Relaxed structures: In2GaAlSb4

Biaxial strain was applied to In2GaAlSb4 in the (0001) plane. Positive strain is tensile. Indices refer to the conventional cell of the ordered crystal (P3m1). The atoms and the rest of the lattice relaxed, so that the only stress is the imposed one.

In2GaAlSb4 (P3m1), -2.4% biaxial strain in the (0001) plane, relaxed in PBEsol:
{"group": "P3m1", "cell": {"a": 4.356, "c": 14.89}, "sites": [["Al", "1a", 0, 0, 0.5069], ["Ga", "1b", "1/3", "2/3", 0.7451], ["In", "1a", 0, 0, 0.9968], ["In", "1b", "1/3", "2/3", 0.259], ["Sb", "1a", 0, 0, 0.1848], ["Sb", "1a", 0, 0, 0.6868], ["Sb", "1b", "1/3", "2/3", 0.4478], ["Sb", "1b", "1/3", "2/3", 0.9227]]}

In2GaAlSb4 (P3m1), -1.2% biaxial strain in the (0001) plane, relaxed in PBEsol:
{"group": "P3m1", "cell": {"a": 4.41, "c": 14.792}, "sites": [["Al", "1a", 0, 0, 0.5061], ["Ga", "1b", "1/3", "2/3", 0.7446], ["In", "1a", 0, 0, 0.996], ["In", "1b", "1/3", "2/3", 0.2579], ["Sb", "1a", 0, 0, 0.1856], ["Sb", "1a", 0, 0, 0.6874], ["Sb", "1b", "1/3", "2/3", 0.4484], ["Sb", "1b", "1/3", "2/3", 0.9238]]}

In2GaAlSb4 (P3m1), +1.2% biaxial strain in the (0001) plane, relaxed in PBEsol:
{"group": "P3m1", "cell": {"a": 4.517, "c": 14.605}, "sites": [["Al", "1a", 0, 0, 0.5049], ["Ga", "1b", "1/3", "2/3", 0.7431], ["In", "1a", 0, 0, 0.9943], ["In", "1b", "1/3", "2/3", 0.2563], ["Sb", "1a", 0, 0, 0.1871], ["Sb", "1a", 0, 0, 0.6889], ["Sb", "1b", "1/3", "2/3", 0.4498], ["Sb", "1b", "1/3", "2/3", 0.9255]]}

In2GaAlSb4 (P3m1), +2.4% biaxial strain in the (0001) plane, relaxed in PBEsol:
{"group": "P3m1", "cell": {"a": 4.571, "c": 14.523}, "sites": [["Al", "1a", 0, 0, 0.5042], ["Ga", "1b", "1/3", "2/3", 0.7427], ["In", "1a", 0, 0, 0.9936], ["In", "1b", "1/3", "2/3", 0.2554], ["Sb", "1a", 0, 0, 0.1879], ["Sb", "1a", 0, 0, 0.6893], ["Sb", "1b", "1/3", "2/3", 0.4503], ["Sb", "1b", "1/3", "2/3", 0.9265]]}

In2GaAlSb4 (P3m1), +2.4% biaxial strain in the (0001) plane, other dimensions held, relaxed in PBEsol:
{"group": "P3m1", "cell": {"a": 4.571, "c": 14.7}, "sites": [["Al", "1a", 0, 0, 0.5048], ["Ga", "1b", "1/3", "2/3", 0.7433], ["In", "1a", 0, 0, 0.9941], ["In", "1b", "1/3", "2/3", 0.2558], ["Sb", "1a", 0, 0, 0.1873], ["Sb", "1a", 0, 0, 0.6889], ["Sb", "1b", "1/3", "2/3", 0.4497], ["Sb", "1b", "1/3", "2/3", 0.926]]}
